Relaxed structures from a DFT study of interstitial F in GeAsSe (Pnna)

They can include metastable forms and reference structures, such as a clean host or a free molecule. Learned potentials proposed many of the starting structures, and made any amorphous part.

A periodic cell (As32FGe32Se32, charge +1), relaxed in r2SCAN+rVV10:
97
Lattice="10.1717 10.1885 0 10.1717 -10.1885 0 10.1717 0 -11.9088" pbc="T T T"
Se 15.62 -1.601 -10.594
Se 20.706 -1.598 -10.596
Se 25.788 -1.599 -10.598
Se 12.358 1.549 -10.563
Se 17.43 1.587 -10.593
Se 22.519 1.594 -10.599
Se 27.626 1.589 -10.613
Se 20.727 8.566 -10.579
As 13.118 -4.223 -10.353
As 18.213 -4.228 -10.355
As 14.865 -5.967 -10.347
As 19.973 -5.961 -10.347
As 23.297 -4.213 -10.321
As 14.864 4.222 -10.313
As 19.946 4.215 -10.342
As 18.195 5.954 -10.341
Ge 11.456 -0.033 -9.077
Ge 16.522 -0.003 -9.107
Ge 21.616 -0.001 -9.114
Ge 26.712 0.001 -9.126
Ge 18.868 -7.645 -8.947
Ge 14.216 -2.555 -8.92
Ge 19.296 -2.549 -8.925
Ge 24.394 -2.546 -8.909
Ge 13.754 2.54 -8.908
Ge 18.841 2.541 -8.93
Ge 23.933 2.547 -8.938
Ge 19.289 7.634 -8.925
Ge 16.541 -5.099 -8.752
Ge 21.624 -5.086 -8.725
Ge 16.53 5.096 -8.721
Ge 21.618 5.097 -8.748
As 8.025 -0.872 -7.507
As 13.128 -0.893 -7.471
As 18.198 -0.871 -7.505
As 23.294 -0.861 -7.508
As 9.774 0.872 -7.508
As 14.862 0.869 -7.491
As 19.946 0.873 -7.511
As 25.044 0.883 -7.521
Se 17.462 -6.692 -7.278
Se 10.522 -3.512 -7.253
Se 15.649 -3.496 -7.262
Se 17.44 3.493 -7.253
Se 22.527 3.501 -7.268
Se 20.705 -3.486 -7.248
Se 12.35 3.503 -7.241
Se 15.641 6.711 -7.24
Se 14.939 -6.659 -4.711
Se 7.92 -3.496 -4.689
Se 13.033 -3.457 -4.724
Se 19.922 3.533 -4.706
Se 18.145 -3.481 -4.591
Se 9.779 3.504 -4.63
Se 14.877 3.503 -4.637
Se 13.059 6.696 -4.639
As 22.457 0.804 -4.478
As 5.465 -0.856 -4.394
As 15.658 -0.856 -4.37
As 20.684 -0.915 -4.398
As 10.552 -0.809 -4.44
As 7.214 0.884 -4.394
As 12.316 0.918 -4.413
As 17.396 0.893 -4.377
Ge 14.206 -4.934 -3.325
Ge 8.804 -5.074 -3.198
Ge 13.961 5.1 -3.156
Ge 11.102 -7.762 -3.106
Ge 8.894 5.099 -3.131
Ge 6.554 -2.538 -2.982
Ge 11.649 -2.458 -3.02
Ge 6.117 2.561 -2.971
Ge 11.209 2.572 -2.967
Ge 16.279 2.564 -2.957
Ge 11.654 7.638 -2.964
Ge 16.771 -2.496 -2.917
Ge 3.783 0.016 -2.805
Ge 8.897 0.024 -2.795
Ge 13.973 0.039 -2.795
Ge 19.057 0.012 -2.768
As 12.164 -5.771 -2.112
As 10.451 -4.091 -1.614
As 15.617 5.995 -1.552
As 15.661 -4.2 -1.506
As 7.221 4.22 -1.528
As 12.305 4.239 -1.531
As 17.367 4.253 -1.536
As 10.556 5.98 -1.529
Se 9.811 -8.547 -1.296
Se 2.873 -1.554 -1.305
Se 8.027 -1.624 -1.337
Se 13.063 -1.583 -1.331
Se 9.8 1.61 -1.299
Se 14.871 1.615 -1.286
Se 4.629 1.67 -1.347
Se 18.169 -1.549 -1.245
F 12.58 -6.309 -0.483

A periodic cell (As16FGe16Se16, charge +1), relaxed in r2SCAN+rVV10:
49
Lattice="10.1717 0 0 0 10.1885 0 0 0 11.9088" pbc="T T T"
F 10.145 3.902 0.45
Se 5.573 8.501 1.222
Se 7.323 1.53 1.263
Se 2.079 1.628 1.34
Se 0.383 8.553 1.297
As 3 5.889 1.448
As 4.732 4.137 1.512
As 7.976 6.006 1.56
As 9.669 4.335 2.087
Ge 6.377 10.125 2.748
Ge 1.264 10.155 2.799
Ge 4.076 7.617 2.861
Ge 3.591 2.506 2.951
Ge 9.14 7.652 2.978
Ge 8.599 2.344 3.07
Ge 6.313 5.069 3.151
Ge 1.521 5.196 3.288
As 4.697 0.817 4.349
As 2.962 9.241 4.341
As 7.984 9.243 4.43
As 9.784 0.769 4.495
Se 7.263 3.496 4.649
Se 5.4 6.663 4.611
Se 2.291 3.514 4.701
Se 0.373 6.697 4.68
Se 9.812 3.483 7.236
Se 7.947 6.629 7.206
Se 2.954 6.672 7.203
Se 4.771 3.456 7.273
As 0.473 9.335 7.43
As 2.217 0.912 7.477
As 7.261 0.895 7.502
As 5.51 9.329 7.487
Ge 3.827 5.076 8.704
Ge 8.905 5.086 8.713
Ge 1.065 2.548 8.904
Ge 1.531 7.639 8.852
Ge 6.592 7.634 8.884
Ge 6.168 2.535 8.975
Ge 8.956 10.161 9.038
Ge 3.844 0.01 9.104
As 2.142 4.254 10.302
As 0.409 5.995 10.278
As 5.478 5.973 10.303
As 7.24 4.259 10.358
Se 9.828 1.557 10.544
Se 2.917 8.582 10.547
Se 8.066 8.55 10.516
Se 4.736 1.582 10.626

A periodic cell (As32FGe32Se32, charge +1), relaxed in r2SCAN+rVV10:
97
Lattice="10.1717 10.1885 0 10.1717 -10.1885 0 10.1717 0 -11.9088" pbc="T T T"
F 20.268 -6.259 -11.419
Se 25.803 -1.61 -10.671
Se 15.675 -1.658 -10.566
Se 20.7 -1.624 -10.586
Se 17.444 1.572 -10.596
Se 22.51 1.574 -10.621
Se 27.622 1.581 -10.62
Se 20.686 8.59 -10.599
Se 12.261 1.631 -10.545
As 14.843 -5.978 -10.364
As 13.1 -4.228 -10.365
As 23.313 -4.249 -10.409
As 14.875 4.174 -10.368
As 19.959 4.197 -10.362
As 18.21 5.937 -10.383
As 18.095 -4.122 -10.291
As 19.796 -5.805 -9.784
Ge 11.421 -0.027 -9.093
Ge 16.535 -0.005 -9.101
Ge 21.606 0.001 -9.117
Ge 26.685 -0.038 -9.149
Ge 24.398 -2.537 -8.989
Ge 23.913 2.528 -8.951
Ge 14.194 -2.566 -8.921
Ge 19.284 -2.481 -8.883
Ge 13.748 2.537 -8.928
Ge 18.847 2.544 -8.933
Ge 19.288 7.605 -8.938
Ge 18.734 -7.811 -8.814
Ge 16.536 5.082 -8.774
Ge 21.61 5.087 -8.75
Ge 16.441 -5.096 -8.709
Ge 21.835 -4.953 -8.591
As 7.972 -0.943 -7.505
As 13.113 -0.878 -7.501
As 23.293 -0.884 -7.536
As 18.194 -0.827 -7.451
As 14.855 0.868 -7.511
As 19.962 0.897 -7.496
As 25.036 0.86 -7.539
As 9.752 0.773 -7.43
Se 10.534 -3.505 -7.261
Se 17.426 3.497 -7.275
Se 22.532 3.496 -7.272
Se 15.609 6.689 -7.307
Se 17.405 -6.672 -7.215
Se 15.564 -3.518 -7.211
Se 20.691 -3.459 -7.189
Se 12.415 3.533 -7.194
Se 14.89 -6.698 -4.662
Se 7.966 -3.496 -4.658
Se 13.084 -3.479 -4.68
Se 18.131 -3.51 -4.651
Se 19.951 3.498 -4.667
Se 9.791 3.502 -4.643
Se 14.897 3.499 -4.635
Se 13.086 6.693 -4.64
As 5.467 -0.866 -4.399
As 15.639 -0.861 -4.401
As 20.752 -0.88 -4.429
As 10.565 -0.842 -4.415
As 7.214 0.878 -4.397
As 12.317 0.901 -4.401
As 17.392 0.879 -4.41
As 22.484 0.879 -4.422
Ge 8.893 -5.084 -3.18
Ge 13.969 -5.09 -3.2
Ge 8.884 5.102 -3.16
Ge 13.978 5.093 -3.154
Ge 11.204 -7.633 -3.004
Ge 6.573 -2.535 -2.983
Ge 11.665 -2.532 -3.021
Ge 16.735 -2.536 -2.984
Ge 6.118 2.555 -2.973
Ge 11.207 2.562 -2.971
Ge 16.313 2.556 -2.968
Ge 11.666 7.651 -2.983
Ge 3.799 0.014 -2.798
Ge 8.895 0.014 -2.8
Ge 13.982 0.023 -2.791
Ge 19.079 -0.012 -2.834
As 12.307 -5.947 -1.595
As 10.567 -4.189 -1.6
As 15.623 -4.212 -1.584
As 7.208 4.241 -1.556
As 17.406 4.245 -1.555
As 10.551 5.989 -1.564
As 15.649 5.98 -1.563
As 12.296 4.243 -1.55
Se 9.804 -8.615 -1.347
Se 2.892 -1.577 -1.312
Se 7.991 -1.585 -1.321
Se 13.052 -1.577 -1.331
Se 18.166 -1.591 -1.335
Se 4.697 1.611 -1.307
Se 9.789 1.612 -1.307
Se 14.893 1.613 -1.298

A periodic cell (As16FGe16Se16, charge +1), relaxed in HSE06:
49
Lattice="10.1717 0 0 0 10.1885 0 0 0 11.9088" pbc="T T T"
F 4.922 3.849 0.489
Se 2.191 1.528 1.31
Se 0.483 8.471 1.268
Se 5.444 8.528 1.332
Se 7.125 1.603 1.369
As 9.794 4.119 1.548
As 8.078 5.872 1.472
As 2.851 5.993 1.624
As 4.536 4.328 2.133
Ge 1.27 10.106 2.774
Ge 6.322 10.132 2.817
Ge 9.154 7.592 2.882
Ge 8.643 2.477 2.957
Ge 4.035 7.635 3.004
Ge 3.46 2.332 3.114
Ge 1.192 5.043 3.191
Ge 6.596 5.184 3.289
As 8.033 9.226 4.335
As 9.754 0.797 4.351
As 2.877 9.228 4.441
As 4.665 0.738 4.497
Se 0.286 6.645 4.633
Se 2.112 3.46 4.683
Se 7.354 3.496 4.689
Se 5.444 6.67 4.682
Se 2.846 6.629 7.232
Se 8.024 6.671 7.233
Se 9.797 3.435 7.291
Se 4.685 3.46 7.266
As 2.126 0.865 7.524
As 7.255 0.893 7.516
As 0.383 9.31 7.517
As 5.525 9.326 7.471
Ge 3.785 5.072 8.722
Ge 8.877 5.062 8.715
Ge 6.095 2.523 8.931
Ge 1.48 7.617 8.895
Ge 6.595 7.625 8.869
Ge 1.032 2.517 8.971
Ge 3.822 10.14 9.054
Ge 8.89 10.177 9.12
As 2.107 4.241 10.337
As 7.181 4.248 10.294
As 0.363 5.956 10.295
As 5.46 5.985 10.275
Se 2.946 8.522 10.519
Se 4.68 1.534 10.551
Se 9.796 1.559 10.624
Se 7.978 8.559 10.556

A periodic cell (As16FGe16Se16, net moment 1 μB), relaxed in HSE06:
49
Lattice="10.1717 0 0 0 10.1885 0 0 0 11.9088" pbc="T T T"
F 9.409 1.081 1.411
Se 2.326 1.572 1.443
Se 6.733 1.869 1.432
Se 0.634 8.43 1.385
Se 5.439 8.611 1.363
As 9.834 4.243 1.51
As 3.012 5.898 1.64
As 8.068 5.927 1.568
As 4.774 4.152 1.908
Ge 8.804 2.343 2.682
Ge 6.288 0.016 2.866
Ge 9.203 7.617 2.933
Ge 1.316 10.163 2.853
Ge 4.086 7.606 3.043
Ge 3.593 2.475 3.213
Ge 1.262 5.059 3.195
Ge 6.542 5.091 3.322
As 8.069 9.309 4.317
As 9.789 0.885 4.405
As 2.927 9.226 4.476
As 4.676 0.763 4.576
Se 7.453 3.396 4.591
Se 2.095 3.484 4.738
Se 0.317 6.632 4.674
Se 5.542 6.714 4.697
Se 4.808 3.626 7.25
Se 9.789 3.595 7.261
Se 2.97 6.787 7.264
Se 8.021 6.796 7.34
As 2.164 0.949 7.474
As 0.42 9.394 7.51
As 7.279 0.971 7.556
As 5.556 9.4 7.564
Ge 3.87 5.192 8.733
Ge 8.927 5.172 8.777
Ge 1.07 2.641 8.882
Ge 6.147 2.646 8.941
Ge 1.542 7.724 8.907
Ge 6.634 7.747 9.015
Ge 3.821 0.094 9.081
Ge 8.953 0.093 9.138
As 2.171 4.319 10.297
As 0.449 6.053 10.323
As 7.228 4.326 10.364
As 5.497 6.054 10.372
Se 4.65 1.738 10.547
Se 9.903 1.687 10.57
Se 2.958 8.673 10.559
Se 8.071 8.697 10.641

A periodic cell (As16FGe16Se16, charge -1), relaxed in HSE06:
49
Lattice="10.1717 0 0 0 10.1885 0 0 0 11.9088" pbc="T T T"
F 9.664 1.255 1.43
Se 2.428 1.505 1.408
Se 6.827 1.757 1.418
Se 0.56 8.483 1.416
Se 5.432 8.583 1.412
As 9.801 4.285 1.535
As 8.051 5.969 1.615
As 4.731 4.216 1.717
As 2.989 5.934 1.692
Ge 8.775 2.368 2.683
Ge 1.308 0.019 2.856
Ge 6.313 0.011 2.882
Ge 9.187 7.637 2.993
Ge 3.688 2.509 3.118
Ge 4.06 7.62 3.09
Ge 1.254 5.062 3.209
Ge 6.449 5.056 3.268
As 9.772 0.919 4.414
As 8.071 9.326 4.375
As 2.931 9.282 4.488
As 4.701 0.808 4.566
Se 7.446 3.455 4.599
Se 2.138 3.439 4.67
Se 0.328 6.634 4.702
Se 5.526 6.688 4.704
Se 4.788 3.601 7.264
Se 9.797 3.576 7.255
Se 2.97 6.773 7.277
Se 8.004 6.766 7.318
As 2.159 0.944 7.48
As 7.261 0.953 7.543
As 0.422 9.383 7.496
As 5.541 9.379 7.558
Ge 3.851 5.166 8.75
Ge 8.918 5.154 8.762
Ge 1.058 2.627 8.895
Ge 6.14 2.623 8.949
Ge 1.529 7.714 8.909
Ge 6.627 7.718 8.999
Ge 3.814 0.077 9.086
Ge 8.942 0.074 9.118
As 2.151 4.307 10.322
As 0.43 6.042 10.321
As 7.229 4.308 10.362
As 5.494 6.034 10.372
Se 4.657 1.706 10.56
Se 9.871 1.669 10.564
Se 2.933 8.668 10.569
Se 8.075 8.665 10.618

A periodic cell (As16FGe16Se16, charge +1), relaxed in DD-RSH-CAM:
49
Lattice="10.1717 0 0 0 10.1885 0 0 0 11.9088" pbc="T T T"
F 4.94 3.856 0.516
Se 2.19 1.529 1.307
Se 0.478 8.464 1.268
Se 5.443 8.525 1.322
Se 7.136 1.6 1.361
As 9.798 4.111 1.543
As 8.079 5.865 1.468
As 2.858 5.982 1.616
As 4.544 4.322 2.117
Ge 1.265 10.105 2.771
Ge 6.32 10.131 2.811
Ge 9.149 7.588 2.888
Ge 8.637 2.479 2.967
Ge 4.043 7.628 3.002
Ge 3.459 2.34 3.11
Ge 1.195 5.039 3.196
Ge 6.589 5.176 3.288
As 8.028 9.227 4.345
As 9.755 0.799 4.366
As 2.879 9.222 4.441
As 4.661 0.746 4.499
Se 0.288 6.645 4.636
Se 2.111 3.455 4.693
Se 7.347 3.496 4.703
Se 5.458 6.68 4.684
Se 2.845 6.633 7.223
Se 8.017 6.676 7.225
Se 9.79 3.433 7.287
Se 4.676 3.454 7.259
As 2.128 0.864 7.517
As 7.247 0.893 7.52
As 0.382 9.305 7.5
As 5.518 9.322 7.457
Ge 3.78 5.072 8.716
Ge 8.871 5.064 8.707
Ge 6.09 2.534 8.933
Ge 1.482 7.619 8.896
Ge 6.596 7.631 8.87
Ge 1.031 2.522 8.967
Ge 3.824 10.144 9.06
Ge 8.897 10.179 9.12
As 2.113 4.24 10.348
As 7.188 4.249 10.303
As 0.36 5.95 10.297
As 5.461 5.982 10.272
Se 2.944 8.528 10.529
Se 4.687 1.537 10.56
Se 9.796 1.567 10.624
Se 7.979 8.564 10.56

A periodic cell (As16FGe16Se16, net moment 1 μB), relaxed in DD-RSH-CAM:
49
Lattice="10.1717 0 0 0 10.1885 0 0 0 11.9088" pbc="T T T"
F 9.429 1.155 1.417
Se 6.716 1.855 1.437
Se 0.598 8.446 1.362
Se 5.434 8.59 1.366
Se 2.343 1.557 1.452
As 9.835 4.256 1.499
As 3.029 5.872 1.641
As 8.066 5.935 1.569
As 4.779 4.146 1.923
Ge 8.814 2.326 2.643
Ge 6.279 0.002 2.875
Ge 9.198 7.626 2.937
Ge 1.32 10.144 2.857
Ge 4.096 7.582 3.048
Ge 3.595 2.467 3.235
Ge 1.266 5.051 3.202
Ge 6.558 5.09 3.338
As 8.078 9.322 4.332
As 9.799 0.905 4.407
As 2.937 9.211 4.48
As 4.681 0.758 4.607
Se 7.467 3.394 4.601
Se 0.327 6.641 4.671
Se 5.565 6.713 4.717
Se 2.096 3.478 4.757
Se 4.806 3.623 7.239
Se 9.776 3.585 7.253
Se 2.965 6.786 7.26
Se 8.013 6.787 7.326
As 2.169 0.955 7.46
As 7.278 0.977 7.538
As 0.425 9.393 7.491
As 5.55 9.404 7.548
Ge 3.858 5.183 8.728
Ge 8.919 5.167 8.77
Ge 1.061 2.64 8.872
Ge 6.149 2.653 8.936
Ge 1.541 7.727 8.909
Ge 6.635 7.751 9.008
Ge 3.82 0.1 9.084
Ge 8.95 0.092 9.125
As 2.162 4.315 10.304
As 0.44 6.053 10.324
As 7.228 4.327 10.375
As 5.489 6.051 10.368
Se 4.649 1.753 10.543
Se 9.887 1.695 10.562
Se 2.94 8.69 10.569
Se 8.074 8.702 10.643

A periodic cell (As16FGe16Se16, charge -1), relaxed in DD-RSH-CAM:
49
Lattice="10.1717 0 0 0 10.1885 0 0 0 11.9088" pbc="T T T"
Se 2.424 1.498 1.399
Se 6.838 1.738 1.399
Se 0.544 8.489 1.414
Se 5.437 8.581 1.412
F 9.666 1.277 1.453
As 9.803 4.29 1.525
As 8.051 5.973 1.602
As 4.739 4.206 1.71
As 2.991 5.926 1.679
Ge 8.785 2.353 2.662
Ge 1.308 0.015 2.857
Ge 6.312 0.01 2.885
Ge 9.189 7.628 3.002
Ge 3.679 2.505 3.115
Ge 4.067 7.608 3.087
Ge 1.26 5.055 3.209
Ge 6.457 5.05 3.267
As 9.771 0.919 4.418
As 8.067 9.32 4.388
As 2.933 9.267 4.497
As 4.693 0.809 4.574
Se 7.463 3.448 4.594
Se 2.14 3.437 4.683
Se 0.341 6.626 4.707
Se 5.531 6.679 4.709
Se 4.782 3.603 7.259
Se 9.788 3.576 7.263
Se 2.963 6.771 7.263
Se 8.005 6.769 7.307
As 2.154 0.947 7.48
As 7.261 0.961 7.544
As 0.42 9.379 7.485
As 5.538 9.385 7.543
Ge 3.843 5.169 8.745
Ge 8.91 5.16 8.764
Ge 1.053 2.632 8.903
Ge 1.535 7.716 8.909
Ge 6.136 2.636 8.951
Ge 6.634 7.729 8.992
Ge 3.815 0.082 9.087
Ge 8.945 0.075 9.119
As 2.151 4.312 10.335
As 0.425 6.048 10.327
As 7.227 4.315 10.38
As 5.492 6.044 10.366
Se 4.655 1.714 10.562
Se 9.865 1.671 10.573
Se 2.933 8.674 10.575
Se 8.072 8.674 10.627
